Computed properties of Mg6STe5 (C2/m)

Mg6STe5 was derived from Mg6SSe5 (C2/m) by replacing Se by Te.

How was it computed?
Structure relaxed by HSE06 in the program VASP. Relaxed separately: r2SCAN (VASP) and the machine-learned potential PET-OMat-S.

Computing times, on virtual CPUs of a shared Intel Xeon server
Method | k-points | One run
HSE06 (VASP) | 2×2×2 | not given
r2SCAN (VASP) | 5×5×4 | not given
GLLB-SC (GPAW) | 5×5×4 | 4.6 min on 2 CPUs
RS-DDH (VASP) | 3×3×2 | not given
PET-OMat-S | n/a | under 1 s on 1 CPU
One run is the wall time to compute the 12-atom cell from scratch, at fixed geometry with those k-points, plus any analysis of its bands, orbitals and charges, which differs between methods. One run of RS-DDH (VASP) leaves out the run for its permittivity. Semilocal runs correct the energies, forces and stresses of HSE06 (VASP) for a coarse k-mesh, and a single run's time leaves them out.

Spin-orbit coupling is left out of the properties listed below, though the crystal holds Te. The formation energy's elemental references include the S8 molecule. The HSE06 k-mesh is coarse, which can put its gap about 0.1 eV off.

Where are the atoms?
{"space_group": "C2/m (No. 12)", "abc_angstrom": [7.123, 12.341, 7.102], "angles": [90, 109.42, 90], "sites": [["Mg", "4i", 0.7269, 0, 0.2585], ["Mg", "8j", 0.2676, 0.1535, 0.262], ["S", "2d", 0, 0.5, 0.5], ["Te", "2a", 0, 0, 0], ["Te", "4g", 0, 0.3315, 0], ["Te", "4h", 0, 0.1675, 0.5]]}

What does the calculation predict?
Band gap (eV): HSE06 gives 1.12, r2SCAN gives 1.01
Formation energy (eV/atom): HSE06 gives −1.027, r2SCAN gives −1.061, PET-OMat-S gives −0.884
Volume per atom (Å³): HSE06 gives 24.53, r2SCAN gives 24.77, PET-OMat-S gives 25.18
Bulk modulus (GPa): HSE06 gives 54, r2SCAN gives 53, PET-OMat-S gives 48

In HSE06 the gap is direct; the valence edge is mainly Te p; the conduction edge is mainly Mg s and Te d. GLLB-SC in the program GPAW disagrees on the band gap, giving 1.88 eV. N12 typically makes a semiconductor's gap 0.9 eV too narrow. N12 in the program VASP disagrees on the band gap, giving 0.38 eV.

What is known of its stability?
At 0 K, PBEsol in the program VASP finds no imaginary vibration at the zone centre.